Relaxed structures: Ag

The outermost plane of Ag on both faces of a (10-10) film of Ag was replaced by Cu, Pd or Au. The film has 8 atoms in its cell. They relaxed, at the in-plane lattice that an earlier step gave it.

A (10-10) film of Ag, about 10 Å thick, relaxed in PBEsol (GPAW):
8
Lattice="2.8649 0 0 0 4.6951 0 0 0 21.2249" pbc="T T F"
Ag 1.432 3.521 6.573
Ag 0 1.174 7.267
Ag 0 3.521 8.977
Ag 1.432 1.174 9.787
Ag 1.432 3.521 11.438
Ag 0 1.174 12.248
Ag 0 3.521 13.958
Ag 1.432 1.174 14.652

A (10-10) film of Ag, about 10 Å thick, with Cu for the outermost Ag, relaxed in PBEsol (GPAW):
8
Lattice="2.8649 0 0 0 4.6951 0 0 0 21.0736" pbc="T T F"
Cu 1.432 3.521 6.799
Ag 0 1.174 7.157
Ag 0 3.521 8.941
Ag 1.432 1.174 9.681
Ag 1.432 3.521 11.393
Ag 0 1.174 12.132
Ag 0 3.521 13.917
Cu 1.432 1.174 14.275

A (10-10) film of Ag, about 10 Å thick, with Pd for the outermost Ag, relaxed in PBEsol (GPAW) (doubtful):
8
Lattice="2.8649 0 0 0 4.6951 0 0 0 21.0736" pbc="T T F"
Pd 1.432 3.521 6.869
Ag 0 1.174 7.045
Ag 0 3.521 9.153
Ag 1.432 1.174 9.509
Ag 1.432 3.521 11.565
Ag 0 1.174 11.92
Ag 0 3.521 14.028
Pd 1.432 1.174 14.204

A (10-10) film of Ag, about 10 Å thick, with Au for the outermost Ag, relaxed in PBEsol (GPAW):
8
Lattice="2.8649 0 0 0 4.6951 0 0 0 21.0736" pbc="T T F"
Au 1.432 3.521 6.522
Ag 0 1.174 7.141
Ag 0 3.521 8.934
Ag 1.432 1.174 9.693
Ag 1.432 3.521 11.381
Ag 0 1.174 12.14
Ag 0 3.521 13.933
Au 1.432 1.174 14.551
